Relaxed structures: NbMoPt4Si6

A uniaxial stress strained NbMoPt4Si6 along [010]. Positive strain is tensile. Indices refer to the conventional cell of the ordered crystal (Pm). The atoms and the rest of the lattice relaxed, so that the only stress is the imposed one.

NbMoPt4Si6 (Pm), relaxed in LAK (VASP):
{"group": "Pm", "cell": {"a": 5.557, "b": 3.538, "c": 9.371, "beta": 90.34}, "sites": [["Mo", "1a", 0.4962, 0, 0.6064], ["Nb", "1a", 0.9974, 0, 0.399], ["Pt", "1a", 0.4968, 0, 0.2825], ["Pt", "1a", 0.9964, 0, 0.7183], ["Pt", "1b", 0.0079, 0.5, 0.9719], ["Pt", "1b", 0.5074, 0.5, 0.0236], ["Si", "1a", 0.1489, 0, 0.1277], ["Si", "1a", 0.6522, 0, 0.8709], ["Si", "1b", 0.3118, 0.5, 0.7773], ["Si", "1b", 0.3399, 0.5, 0.4333], ["Si", "1b", 0.8187, 0.5, 0.2172], ["Si", "1b", 0.8237, 0.5, 0.5719]]}

NbMoPt4Si6 (Pm), relaxed in PBE (CP2K):
{"group": "Pm", "cell": {"a": 5.531, "b": 3.556, "c": 9.293, "beta": 90.15}, "sites": [["Mo", "1a", 0.4995, 0, 0.606], ["Nb", "1a", 0.9986, 0, 0.3984], ["Pt", "1a", 0.0003, 0, 0.7167], ["Pt", "1a", 0.4995, 0, 0.2837], ["Pt", "1b", 0.4986, 0.5, 0.0294], ["Pt", "1b", 0.9991, 0.5, 0.9668], ["Si", "1a", 0.1534, 0, 0.1232], ["Si", "1a", 0.6562, 0, 0.8752], ["Si", "1b", 0.3135, 0.5, 0.7763], ["Si", "1b", 0.3366, 0.5, 0.4347], ["Si", "1b", 0.8166, 0.5, 0.2193], ["Si", "1b", 0.8255, 0.5, 0.5703]]}

NbMoPt4Si6 (Pm), -0.5% uniaxial strain along [010], relaxed in PBEsol (VASP):
{"group": "Pm", "cell": {"a": 5.477, "b": 3.513, "c": 9.209, "beta": 90.13}, "sites": [["Mo", "1a", 0.5002, 0, 0.6059], ["Nb", "1a", 0.9992, 0, 0.3982], ["Pt", "1a", 0.0017, 0, 0.7165], ["Pt", "1a", 0.5007, 0, 0.2838], ["Pt", "1b", 0.4955, 0.5, 0.0305], ["Pt", "1b", 0.996, 0.5, 0.9658], ["Si", "1a", 0.1534, 0, 0.1233], ["Si", "1a", 0.6564, 0, 0.8753], ["Si", "1b", 0.3145, 0.5, 0.7769], ["Si", "1b", 0.3366, 0.5, 0.4349], ["Si", "1b", 0.8172, 0.5, 0.2189], ["Si", "1b", 0.8259, 0.5, 0.57]]}

NbMoPt4Si6 (Pm), -0.5% uniaxial strain along [010], relaxed in PBE (CP2K):
{"group": "Pm", "cell": {"a": 5.539, "b": 3.538, "c": 9.31, "beta": 90.14}, "sites": [["Mo", "1a", 0.4995, 0, 0.6063], ["Nb", "1a", 0.9984, 0, 0.398], ["Pt", "1a", 0.0003, 0, 0.7165], ["Pt", "1a", 0.4994, 0, 0.2838], ["Pt", "1b", 0.4986, 0.5, 0.0293], ["Pt", "1b", 0.9992, 0.5, 0.9668], ["Si", "1a", 0.1536, 0, 0.1237], ["Si", "1a", 0.6567, 0, 0.8748], ["Si", "1b", 0.3137, 0.5, 0.7767], ["Si", "1b", 0.3363, 0.5, 0.4352], ["Si", "1b", 0.8167, 0.5, 0.2188], ["Si", "1b", 0.8252, 0.5, 0.57]]}

NbMoPt4Si6 (Pm), -1% uniaxial strain along [010], relaxed in PBEsol (VASP):
{"group": "Pm", "cell": {"a": 5.486, "b": 3.496, "c": 9.227, "beta": 90.13}, "sites": [["Mo", "1a", 0.5002, 0, 0.6062], ["Nb", "1a", 0.999, 0, 0.3978], ["Pt", "1a", 0.0017, 0, 0.7163], ["Pt", "1a", 0.5005, 0, 0.284], ["Pt", "1b", 0.4954, 0.5, 0.0304], ["Pt", "1b", 0.9959, 0.5, 0.9658], ["Si", "1a", 0.1537, 0, 0.1238], ["Si", "1a", 0.6569, 0, 0.8748], ["Si", "1b", 0.3147, 0.5, 0.7774], ["Si", "1b", 0.3364, 0.5, 0.4354], ["Si", "1b", 0.8173, 0.5, 0.2184], ["Si", "1b", 0.8255, 0.5, 0.5696]]}

NbMoPt4Si6 (Pm), -1% uniaxial strain along [010], relaxed in PBE (CP2K):
{"group": "Pm", "cell": {"a": 5.548, "b": 3.521, "c": 9.328, "beta": 90.14}, "sites": [["Mo", "1a", 0.4995, 0, 0.6065], ["Nb", "1a", 0.9983, 0, 0.3976], ["Pt", "1a", 0.0002, 0, 0.7163], ["Pt", "1a", 0.4992, 0, 0.284], ["Pt", "1b", 0.4985, 0.5, 0.0293], ["Pt", "1b", 0.9992, 0.5, 0.9668], ["Si", "1a", 0.1538, 0, 0.1242], ["Si", "1a", 0.6572, 0, 0.8743], ["Si", "1b", 0.3139, 0.5, 0.7772], ["Si", "1b", 0.336, 0.5, 0.4357], ["Si", "1b", 0.8168, 0.5, 0.2183], ["Si", "1b", 0.8248, 0.5, 0.5696]]}

NbMoPt4Si6 (Pm), -1.5% uniaxial strain along [010], relaxed in PBEsol (VASP):
{"group": "Pm", "cell": {"a": 5.495, "b": 3.478, "c": 9.245, "beta": 90.12}, "sites": [["Mo", "1a", 0.5002, 0, 0.6065], ["Nb", "1a", 0.9989, 0, 0.3973], ["Pt", "1a", 0.0016, 0, 0.7161], ["Pt", "1a", 0.5004, 0, 0.2842], ["Pt", "1b", 0.4953, 0.5, 0.0304], ["Pt", "1b", 0.9959, 0.5, 0.9658], ["Si", "1a", 0.1541, 0, 0.1243], ["Si", "1a", 0.6575, 0, 0.8744], ["Si", "1b", 0.3149, 0.5, 0.7778], ["Si", "1b", 0.3361, 0.5, 0.436], ["Si", "1b", 0.8173, 0.5, 0.2179], ["Si", "1b", 0.8252, 0.5, 0.5693]]}

NbMoPt4Si6 (Pm), -1.5% uniaxial strain along [010], relaxed in LAK (VASP):
{"group": "Pm", "cell": {"a": 5.581, "b": 3.485, "c": 9.426, "beta": 90.35}, "sites": [["Mo", "1a", 0.4962, 0, 0.6072], ["Nb", "1a", 0.9973, 0, 0.3978], ["Pt", "1a", 0.4963, 0, 0.283], ["Pt", "1a", 0.9961, 0, 0.7178], ["Pt", "1b", 0.0077, 0.5, 0.9719], ["Pt", "1b", 0.5072, 0.5, 0.0234], ["Si", "1a", 0.1496, 0, 0.1289], ["Si", "1a", 0.6537, 0, 0.8698], ["Si", "1b", 0.3124, 0.5, 0.7786], ["Si", "1b", 0.3394, 0.5, 0.4345], ["Si", "1b", 0.819, 0.5, 0.2159], ["Si", "1b", 0.8226, 0.5, 0.5712]]}

NbMoPt4Si6 (Pm), -1.5% uniaxial strain along [010], relaxed in PBE (CP2K):
{"group": "Pm", "cell": {"a": 5.556, "b": 3.503, "c": 9.347, "beta": 90.14}, "sites": [["Mo", "1a", 0.4995, 0, 0.6069], ["Nb", "1a", 0.9982, 0, 0.3972], ["Pt", "1a", 0.0001, 0, 0.7161], ["Pt", "1a", 0.499, 0, 0.2842], ["Pt", "1b", 0.4985, 0.5, 0.0292], ["Pt", "1b", 0.9992, 0.5, 0.9668], ["Si", "1a", 0.1541, 0, 0.1247], ["Si", "1a", 0.6577, 0, 0.8739], ["Si", "1b", 0.314, 0.5, 0.7776], ["Si", "1b", 0.3358, 0.5, 0.4362], ["Si", "1b", 0.8169, 0.5, 0.2178], ["Si", "1b", 0.8244, 0.5, 0.5693]]}

NbMoPt4Si6 (Pm), -1.5% uniaxial strain along [010], other dimensions held, relaxed in PBEsol (VASP):
{"group": "Pm", "cell": {"a": 5.471, "b": 3.478, "c": 9.191, "beta": 90.13}, "sites": [["Mo", "1a", 0.5005, 0, 0.6062], ["Nb", "1a", 0.9994, 0, 0.3977], ["Pt", "1a", 0.0022, 0, 0.7163], ["Pt", "1a", 0.5011, 0, 0.284], ["Pt", "1b", 0.4943, 0.5, 0.0309], ["Pt", "1b", 0.9948, 0.5, 0.9654], ["Si", "1a", 0.1534, 0, 0.124], ["Si", "1a", 0.6566, 0, 0.8747], ["Si", "1b", 0.3155, 0.5, 0.7775], ["Si", "1b", 0.3361, 0.5, 0.4357], ["Si", "1b", 0.8181, 0.5, 0.2183], ["Si", "1b", 0.8254, 0.5, 0.5693]]}

NbMoPt4Si6 (Pm), -1.5% uniaxial strain along [010], other dimensions held, relaxed in PBE (CP2K):
{"group": "Pm", "cell": {"a": 5.53, "b": 3.503, "c": 9.295, "beta": 90.15}, "sites": [["Mo", "1a", 0.4999, 0, 0.6066], ["Nb", "1a", 0.9987, 0, 0.3975], ["Pt", "1a", 0.0008, 0, 0.7163], ["Pt", "1a", 0.4998, 0, 0.2841], ["Pt", "1b", 0.497, 0.5, 0.0297], ["Pt", "1b", 0.9976, 0.5, 0.9663], ["Si", "1a", 0.1536, 0, 0.1244], ["Si", "1a", 0.6571, 0, 0.8743], ["Si", "1b", 0.3147, 0.5, 0.7774], ["Si", "1b", 0.3359, 0.5, 0.436], ["Si", "1b", 0.8176, 0.5, 0.2181], ["Si", "1b", 0.8248, 0.5, 0.5693]]}
